Relaxed structures: ScS

In ScS, every S atom was replaced by P, Se or Te. Each began in the structure of ScS, and the atoms and the lattice relaxed within its symmetry.

ScTe (Fm-3m), unstable to distortion according to a learned potential, relaxed in PBEsol (GPAW):
{"group": "Fm-3m", "cell": {"a": 5.796}, "sites": [["Sc", "4b", 0, 0, 0.5], ["Te", "4a", 0, 0, 0]]}
